Relaxed structures from a DFT study of Ge on In's site in In2O3 (Ia-3); S6-symmetric In site

They can include metastable forms, forms that only their symmetry keeps from distorting, and reference structures, such as a clean host or a free molecule. Many lattices were held, and may come from another functional.

A supercell with the defect (1 Ge, 31 In and 48 O atoms, charge +1), relaxed in r2SCAN:
80
Lattice="0 0 -10.1756 0 10.1756 0 10.1756 0 0" pbc="T T T"
In 7.663 2.164 -10.151
In 2.53 2.878 -10.145
O 8.893 8.923 -9.386
O 3.697 1.36 -9.216
O 6.537 3.738 -9.203
O 1.423 6.485 -9.211
O 9.386 1.282 -8.923
O 1.253 9.386 -8.893
O 6.485 0.965 -8.752
O 0.96 3.697 -8.816
O 8.828 6.12 -8.766
O 6.063 6.538 -8.846
O 4.056 8.766 -8.828
O 3.739 4.124 -8.743
In 5.106 2.559 -7.969
In 0.024 7.663 -8.012
In 8.012 10.151 -7.663
In 2.878 0.031 -7.646
In 2.206 5.106 -7.617
In 7.296 5.106 -7.636
In 0.031 2.53 -7.298
In 5.069 7.636 -7.296
O 1.359 0.96 -6.479
O 8.846 4.112 -6.538
O 3.743 6.07 -6.507
O 9.211 8.752 -6.485
O 6.437 9.203 -6.537
O 4.124 1.433 -6.436
O 6.07 3.669 -6.432
O 0.973 6.537 -6.437
O 8.766 1.347 -6.119
O 1.433 3.739 -6.052
O 6.507 6.432 -6.07
O 3.638 8.847 -6.063
In 0 0 -5.088
In 5.088 0 -5.088
In 2.558 2.206 -5.07
In 7.636 2.88 -5.106
In 0 5.088 -5.088
In 5.088 5.088 -5.088
In 2.539 7.296 -5.07
In 7.617 7.97 -5.106
O 6.538 1.329 -4.112
O 3.669 3.743 -4.106
O 8.743 6.436 -4.124
O 1.41 8.829 -4.056
O 0.965 1.424 -3.69
O 9.203 3.639 -3.738
O 6.432 4.106 -3.669
O 4.105 6.507 -3.743
O 6.052 8.743 -3.739
O 8.816 9.216 -3.697
O 3.738 0.973 -3.639
O 1.329 6.063 -3.638
In 5.106 2.539 -2.88
In 10.145 7.646 -2.878
In 7.969 5.07 -2.558
In 2.164 0.025 -2.513
In 2.879 5.07 -2.539
In 7.298 10.145 -2.53
In 10.151 2.513 -2.163
In 5.069 7.617 -2.206
O 1.347 4.056 -1.41
O 6.436 6.052 -1.433
O 9.216 6.479 -1.359
O 3.69 9.211 -1.423
O 8.923 0.79 -1.282
O 6.119 1.41 -1.347
O 4.112 3.638 -1.329
O 0.79 8.893 -1.253
O 8.752 3.691 -0.965
O 3.639 6.437 -0.973
O 6.479 8.816 -0.96
O 1.282 1.253 -0.789
Ge 0 0 0
In 5.088 0 0
In 0 5.088 0
In 5.088 5.088 0
In 7.646 7.298 -0.031
In 2.513 8.012 -0.024

A supercell with the defect (1 Ge, 63 In and 96 O atoms, charge +1), relaxed in r2SCAN:
160
Lattice="-10.1756 -10.1756 0 -10.1756 0 -10.1756 0 -10.1756 -10.1756" pbc="T T T"
O -11.453 -11.428 -19.558
O -14.277 -13.819 -19.018
O -16.612 -16.232 -18.919
In -13.056 -15.247 -17.813
In -12.338 -10.204 -17.839
In -15.266 -12.72 -17.464
In -10.146 -7.652 -17.474
O -16.608 -14.284 -16.684
O -11.14 -11.604 -16.664
O -13.905 -11.149 -16.706
O -8.821 -9.217 -16.681
O -16.232 -18.919 -16.612
O -14.284 -16.684 -16.608
O -11.593 -8.833 -16.296
O -18.919 -16.611 -16.232
O -13.84 -13.919 -16.238
In -12.72 -17.465 -15.266
In -15.265 -15.265 -15.265
In -12.724 -12.38 -15.273
In -10.173 -10.177 -15.269
In -7.622 -7.973 -15.254
In -17.813 -13.056 -15.247
O -13.819 -19.018 -14.277
O -16.684 -16.608 -14.284
O -11.602 -13.92 -14.298
O -8.757 -11.524 -14.294
O -13.831 -8.835 -14.304
O -11.148 -16.706 -13.905
O -16.238 -13.84 -13.919
O -14.297 -11.602 -13.92
O -11.525 -11.148 -13.867
O -9.205 -8.754 -13.921
O -11.146 -6.522 -13.928
O -13.919 -16.238 -13.839
O -19.019 -14.277 -13.819
O -8.835 -14.304 -13.831
O -6.423 -9.205 -13.829
In -15.247 -17.813 -13.056
In -10.178 -12.726 -13.065
In -17.465 -15.266 -12.72
In -12.38 -15.273 -12.724
In -13.065 -10.178 -12.726
In -7.975 -10.179 -12.719
In -2.877 -10.205 -12.7
In -12.378 -5.097 -12.73
In -15.273 -12.724 -12.38
In -5.097 -12.73 -12.378
In -10.173 -7.633 -12.376
In -10.204 -17.839 -12.338
O -8.833 -16.296 -11.593
O -13.92 -14.297 -11.602
O -16.664 -11.141 -11.604
O -6.43 -11.146 -11.597
O -11.521 -9.21 -11.606
O -8.826 -6.058 -11.594
O -11.429 -19.558 -11.454
O -11.148 -13.867 -11.525
O -9.21 -11.606 -11.521
O -14.294 -8.757 -11.525
O -4.055 -8.759 -11.518
O -6.047 -6.52 -11.516
O -11.134 -3.67 -11.53
O -19.558 -11.454 -11.429
O -11.604 -16.664 -11.141
O -16.706 -13.905 -11.149
O -6.522 -13.928 -11.146
O -13.866 -11.525 -11.148
O -3.67 -11.53 -11.134
O -8.745 -8.83 -11.141
O -11.597 -6.43 -11.146
In -10.177 -15.269 -10.173
In -12.726 -13.065 -10.178
In -7.633 -12.376 -10.173
In -17.838 -12.338 -10.204
In -15.269 -10.173 -10.177
In -10.176 -10.176 -10.176
In -5.082 -10.178 -10.174
In -12.719 -7.975 -10.178
In -7.625 -7.286 -10.174
In -10.174 -5.082 -10.178
In -5.088 -5.088 -10.176
In -12.7 -2.877 -10.205
In -7.652 -17.474 -10.146
In -2.513 -8.013 -10.147
O -8.754 -13.921 -9.205
O -11.606 -11.521 -9.21
O -16.681 -8.821 -9.217
O -6.485 -8.826 -9.203
O -13.829 -6.423 -9.205
O -3.646 -6.446 -9.203
O -8.748 -3.687 -9.211
O -0.794 -8.898 -8.923
O -8.923 -0.793 -8.897
O -9.217 -16.681 -8.821
O -11.525 -14.294 -8.757
O -14.305 -13.831 -8.835
O -16.296 -11.593 -8.833
O -6.057 -11.594 -8.827
O -13.921 -9.205 -8.754
O -11.141 -8.745 -8.83
O -9.203 -6.484 -8.826
O -11.519 -4.055 -8.759
O -8.83 -11.141 -8.745
O -3.687 -9.211 -8.748
O -6.432 -6.054 -8.749
In -10.179 -12.719 -7.976
In -15.254 -7.622 -7.973
In -5.078 -7.627 -7.971
In -10.147 -2.513 -8.013
In -17.474 -10.146 -7.652
In -7.973 -15.254 -7.622
In -12.376 -10.173 -7.633
In -7.287 -10.174 -7.625
In -7.971 -5.078 -7.627
In -2.887 -5.085 -7.631
In -10.174 -7.626 -7.287
In -5.104 -2.538 -7.295
O -13.928 -11.146 -6.522
O -8.826 -9.203 -6.485
O -1.333 -6.074 -6.532
O -11.516 -6.047 -6.52
O -6.432 -4.114 -6.512
O -9.206 -13.829 -6.423
O -11.146 -11.597 -6.43
O -6.054 -8.75 -6.432
O -4.113 -6.512 -6.432
O -9.203 -3.646 -6.446
O -11.594 -8.827 -6.058
O -8.749 -6.432 -6.054
O -3.667 -3.743 -6.067
O -6.532 -1.333 -6.074
O -6.52 -11.516 -6.047
In -12.73 -12.378 -5.097
In -10.178 -10.174 -5.082
In -5.088 -10.176 -5.088
In -7.627 -7.971 -5.078
In -2.538 -7.295 -5.104
In -10.176 -5.088 -5.088
In -5.086 -5.086 -5.086
In 0 -5.088 -5.088
In -7.631 -2.887 -5.085
In -5.088 0 -5.088
O -8.759 -11.518 -4.055
O -6.512 -6.432 -4.113
O -1.433 -3.74 -4.119
O -11.53 -11.134 -3.67
O -9.211 -8.747 -3.687
O -3.743 -6.067 -3.667
O -6.068 -3.668 -3.743
O -4.119 -1.432 -3.74
O -6.446 -9.203 -3.646
In -10.205 -12.7 -2.877
In -5.085 -7.631 -2.887
In -8.013 -10.148 -2.513
In -7.295 -5.104 -2.538
O -3.74 -4.119 -1.433
O -6.074 -6.532 -1.333
O -8.898 -8.923 -0.793
In -5.088 -5.088 0
Ge 0 0 0

A supercell with the defect (1 Ge, 31 In and 48 O atoms, charge +1), relaxed in HSE06:
80
Lattice="0 0 -10.1514 0 10.1514 0 10.1514 0 0" pbc="T T T"
In 7.643 2.156 -10.13
In 2.525 2.873 -10.119
O 8.871 8.902 -9.361
O 3.69 1.358 -9.192
O 6.52 3.728 -9.179
O 1.418 6.472 -9.188
O 9.361 1.28 -8.902
O 1.25 9.361 -8.871
O 0.959 3.69 -8.794
O 6.05 6.52 -8.824
O 4.046 8.748 -8.805
O 6.472 0.964 -8.734
O 3.73 4.113 -8.723
O 8.805 6.106 -8.748
In 5.095 2.553 -7.952
In 0.021 7.643 -7.995
In 2.873 0.032 -7.626
In 2.2 5.095 -7.599
In 7.277 5.093 -7.618
In 7.995 10.13 -7.643
In 0.032 2.525 -7.278
In 5.058 7.618 -7.277
O 1.358 0.959 -6.462
O 8.824 4.102 -6.52
O 3.734 6.057 -6.491
O 9.188 8.734 -6.472
O 6.424 9.179 -6.52
O 4.113 1.428 -6.422
O 6.057 3.661 -6.417
O 0.973 6.52 -6.424
O 8.748 1.346 -6.106
O 6.491 6.417 -6.057
O 1.428 3.73 -6.038
O 3.631 8.824 -6.05
In 0 0 -5.076
In 5.076 0 -5.076
In 2.553 2.2 -5.057
In 7.618 2.874 -5.093
In 0 5.076 -5.076
In 5.076 5.076 -5.076
In 2.533 7.277 -5.058
In 7.599 7.952 -5.094
O 6.52 1.327 -4.102
O 3.661 3.734 -4.094
O 8.723 6.422 -4.113
O 1.403 8.805 -4.046
O 0.964 1.418 -3.679
O 9.179 3.632 -3.728
O 6.417 4.094 -3.661
O 4.094 6.491 -3.734
O 6.038 8.723 -3.73
O 8.794 9.192 -3.69
O 3.728 0.973 -3.631
O 1.327 6.05 -3.631
In 5.093 2.533 -2.874
In 10.119 7.626 -2.873
In 7.952 5.057 -2.553
In 2.156 0.021 -2.508
In 2.875 5.058 -2.533
In 7.278 10.119 -2.525
In 10.13 2.508 -2.156
In 5.057 7.599 -2.2
O 1.346 4.046 -1.403
O 6.422 6.038 -1.428
O 9.192 6.461 -1.358
O 3.679 9.188 -1.418
O 8.902 0.79 -1.28
O 6.106 1.403 -1.346
O 4.102 3.631 -1.327
O 0.79 8.871 -1.25
O 8.734 3.679 -0.964
O 3.631 6.424 -0.973
O 6.461 8.794 -0.959
O 1.28 1.25 -0.79
Ge 0 0 0
In 5.076 0 0
In 0 5.076 0
In 5.076 5.076 0
In 7.626 7.278 -0.032
In 2.508 7.995 -0.021

A supercell with the defect (1 Ge, 31 In and 48 O atoms, charge +1), relaxed in PBEsol:
80
Lattice="0 0 -10.1698 0 10.1698 0 10.1698 0 0" pbc="T T T"
In 7.657 2.163 -10.147
In 2.531 2.881 -10.139
O 8.879 8.913 -9.37
O 3.694 1.359 -9.208
O 6.53 3.736 -9.197
O 1.422 6.478 -9.204
O 9.37 1.291 -8.913
O 1.257 9.37 -8.879
O 0.962 3.694 -8.811
O 8.824 6.114 -8.762
O 6.062 6.531 -8.841
O 4.056 8.762 -8.824
O 6.478 0.966 -8.748
O 3.738 4.121 -8.739
In 5.103 2.557 -7.967
In 0.023 7.657 -8.007
In 8.007 10.147 -7.657
In 2.881 0.031 -7.639
In 2.203 5.103 -7.613
In 7.29 5.102 -7.632
In 0.031 2.531 -7.289
In 5.068 7.632 -7.29
O 1.359 0.962 -6.475
O 8.841 4.108 -6.531
O 3.741 6.068 -6.501
O 9.204 8.748 -6.478
O 6.433 9.197 -6.53
O 4.121 1.431 -6.432
O 6.068 3.668 -6.429
O 0.973 6.53 -6.433
O 8.762 1.346 -6.114
O 6.501 6.429 -6.068
O 3.639 8.841 -6.062
O 1.431 3.738 -6.049
In 0 0 -5.085
In 5.085 0 -5.085
In 2.557 2.203 -5.067
In 7.632 2.88 -5.102
In 0 5.085 -5.085
In 5.085 5.085 -5.085
In 2.538 7.29 -5.068
In 7.613 7.967 -5.103
O 6.531 1.329 -4.108
O 3.668 3.741 -4.102
O 8.739 6.432 -4.121
O 1.408 8.824 -4.056
O 0.966 1.422 -3.692
O 9.197 3.64 -3.736
O 6.429 4.102 -3.668
O 4.102 6.501 -3.741
O 6.049 8.739 -3.738
O 8.811 9.208 -3.694
O 3.736 0.973 -3.64
O 1.329 6.062 -3.639
In 5.102 2.538 -2.88
In 10.139 7.639 -2.881
In 7.967 5.067 -2.557
In 2.163 0.023 -2.513
In 2.88 5.068 -2.538
In 7.289 10.139 -2.531
In 10.147 2.513 -2.163
In 5.067 7.613 -2.203
O 1.346 4.056 -1.408
O 6.432 6.049 -1.431
O 9.208 6.475 -1.359
O 3.692 9.204 -1.422
O 8.913 0.8 -1.291
O 6.114 1.408 -1.346
O 4.108 3.639 -1.329
O 0.8 8.879 -1.257
O 8.748 3.692 -0.966
O 3.64 6.433 -0.973
O 6.475 8.811 -0.962
O 1.291 1.257 -0.8
Ge 0 0 0
In 5.085 0 0
In 0 5.085 0
In 5.085 5.085 0
In 7.639 7.289 -0.031
In 2.513 8.007 -0.023
